Relaxed structures: CsB3H3

One point defect at a time was put into CsB3H3: B vacancy; Cu interstitial. The perfect cell has 28 atoms. Its lattice was held, and the atoms relaxed.

A neutral B vacancy in CsB3H3 (Fm-3m), 28-atom cell, spin-polarized, relaxed in r2SCAN (VASP):
27
Lattice="0 -4.7823 -4.7823 0 -4.7823 4.7823 -9.5646 0 0" pbc="T T T"
H -2.322 -4.654 -4.652
H -8.543 -3.998 -3.965
B -9.495 -4.854 -3.593
H -4.762 -4.822 -2.473
H -9.555 -4.836 -2.387
B -4.75 -4.823 -1.267
B -9.475 -8.388 -0.067
B -3.519 -4.836 -0.059
H -2.314 -4.846 -0.067
B -9.517 -1.274 -0.126
H -9.507 -7.179 -0.046
H -4.764 -7.248 -0.044
B -4.751 -6.043 -0.047
H -7.164 -4.799 -0.027
B -5.958 -4.811 -0.037
B -4.725 -3.605 -0.047
H -0.02 -2.482 -0.025
H -4.71 -2.398 -0.043
B -4.727 -4.821 1.171
H -0.032 -4.8 2.299
Cs -7.167 -2.447 2.331
Cs -2.282 -2.446 2.336
Cs -2.301 -7.187 2.371
H -4.713 -4.816 2.377
Cs -7.058 -7.057 2.498
B -9.519 -4.904 3.506
B -1.127 -4.788 4.773

A neutral B vacancy in CsB3H3 (Fm-3m), 28-atom cell, spin-polarized, relaxed in PBEsol (GPAW):
27
Lattice="0 -4.7108 -4.7108 0 -4.7108 4.7108 -9.4216 0 0" pbc="T T T"
H -8.382 -3.932 -3.901
B -9.347 -4.786 -3.527
H -4.692 -4.747 -2.484
H -9.395 -4.772 -2.309
B -4.68 -4.75 -1.268
B -9.329 -8.25 -0.066
B -3.446 -4.764 -0.061
H -2.231 -4.773 -0.07
B -9.384 -1.28 -0.125
H -4.692 -7.186 -0.045
H -9.353 -7.031 -0.048
B -4.68 -5.971 -0.047
H -7.103 -4.724 -0.021
B -5.887 -4.738 -0.035
B -4.653 -3.531 -0.046
H -0.039 -2.497 -0.022
H -4.636 -2.314 -0.04
H -2.332 -9.284 0.136
B -4.653 -4.749 1.172
H -0.043 -4.724 2.215
Cs -2.26 -7.08 2.333
Cs -7.062 -2.414 2.294
Cs -2.242 -2.411 2.299
H -4.636 -4.743 2.388
Cs -6.943 -6.938 2.473
B -9.384 -4.833 3.432
B -1.129 -4.716 4.702

A neutral Cu interstitial in CsB3H3 (Fm-3m), 28-atom cell, relaxed in r2SCAN (VASP):
29
Lattice="0 -4.7823 -4.7823 0 -4.7823 4.7823 -9.5646 0 0" pbc="T T T"
B -0.076 -5.111 -3.521
H -4.685 -4.424 -2.386
H -0.071 -5.097 -2.317
Cs -7.127 -7.154 -2.188
Cs -2.417 -7.034 -1.95
B -4.683 -4.416 -1.181
B -9.547 -8.687 0.039
H -9.458 -7.484 0.039
H -4.666 -6.827 0.039
B -4.685 -5.62 0.039
H -2.22 -4.8 0.039
H -7.129 -4.518 0.039
B -5.924 -4.45 0.039
B -3.447 -4.336 0.039
B -4.763 -3.181 0.039
Cu -1.629 -3.223 0.039
H -9.55 -2.827 0.039
H -4.808 -1.982 0.039
B -0.201 -1.565 0.039
H -7.228 -0.51 0.039
B -8.428 -0.421 0.039
B -1.307 -0.245 0.039
H -2.503 -0.125 0.039
B -4.683 -4.416 1.259
Cs -2.417 -7.034 2.029
Cs -7.127 -7.154 2.266
H -0.071 -5.097 2.395
H -4.685 -4.424 2.464
B -0.076 -5.111 3.6

A neutral Cu interstitial in CsB3H3 (Fm-3m), 28-atom cell, relaxed in PBEsol (GPAW):
29
Lattice="0 -4.7108 -4.7108 0 -4.7108 4.7108 -9.4216 0 0" pbc="T T T"
B -0.064 -5.02 -3.449
H -4.627 -4.375 -2.398
Cs -7.014 -7.039 -2.16
H -0.059 -5.005 -2.234
Cs -2.381 -6.932 -1.922
B -4.628 -4.365 -1.183
B -9.404 -8.523 0.039
H -9.325 -7.308 0.039
H -4.622 -6.789 0.039
B -4.635 -5.571 0.039
H -2.167 -4.771 0.039
H -7.084 -4.444 0.039
B -5.868 -4.391 0.039
B -3.391 -4.298 0.039
Cu -1.602 -3.165 0.039
B -4.694 -3.13 0.039
H -9.358 -2.813 0.039
H -4.733 -1.919 0.039
B -0.172 -1.547 0.039
H -7.058 -0.468 0.039
B -8.27 -0.389 0.039
B -1.297 -0.24 0.039
H -2.505 -0.132 0.039
B -4.628 -4.365 1.26
Cs -2.381 -6.932 1.999
Cs -7.014 -7.039 2.237
H -0.059 -5.005 2.311
H -4.627 -4.375 2.475
B -0.064 -5.02 3.526
